Crystal record: CrMoN3F3 (Cm)

This crystal was modelled from WMoN3F3 (Cm; itself made from WO3 by substitution) by replacing W by Cr.

The geometry is from PBEsol (GPAW, 850 eV cutoff) under symmetry constraints. Single-point runs followed with MS2 (VASP). Values from the machine-learned potential PET-OMat-S and rev-vdW-DF2 (VASP) follow a separate relaxation.

Computing times, on virtual CPUs of a shared server
Method | k-points | One run
PBEsol (GPAW) | 7×7×10 | 6 min on 8 CPUs
rev-vdW-DF2 (VASP) | 7×7×10 | not given
MS2 (VASP) | 7×7×10 | not given
PET-OMat-S | n/a | under 1 s on 1 CPU
One run is the wall time to compute the 8-atom cell from scratch, at fixed geometry with those k-points, plus any analysis of its bands, orbitals and charges, which differs between methods.

The density of states is a broadened average over interpolated bands, and can be 20% or more from the value at the Fermi level itself. The spins were started parallel, and another order may lie lower.

data_CrMoN3F3
_symmetry_space_group_name_H-M 'Cm'
_symmetry_Int_Tables_number 8
_cell_length_a 7.502
_cell_length_b 7.718
_cell_length_c 3.924
_cell_angle_alpha 90
_cell_angle_beta 91.9
_cell_angle_gamma 90
loop_
_atom_site_label
_atom_site_fract_x
_atom_site_fract_y
_atom_site_fract_z
N1 0.4818 0 0.5109
N2 0.0184 0 0.5073
N3 0.2545 0 0.0005
F1 0.4935 0.2444 0.0002
F2 0.7432 0 0.0056
Mo1 0.0236 0 0.0676
Cr1 0.4915 0 0.9077

Property | PBEsol | PET-OMat-S | MS2 | rev-vdW-DF2
Formation energy (eV/atom) | n/a | n/a | n/a | −1.039
Spin moment per atom (μB) | 0.12 | n/a | 0.12 | 0.12
Volume per atom (Å³) | 14.19 | 15.23 | n/a | 14.60
Density of states at E_F (states/eV per atom) | 0.22 | n/a | 0.10 | 0.21

It has no band gap in PBEsol, and the states at the Fermi level are mainly Cr d and N p. Local-orbital PBE in the program CP2K has no result, as it failed a test of convergence.

At 0 K, PET-OMat-S finds it unstable, with imaginary vibration at the zone centre (down to 44i cm⁻¹).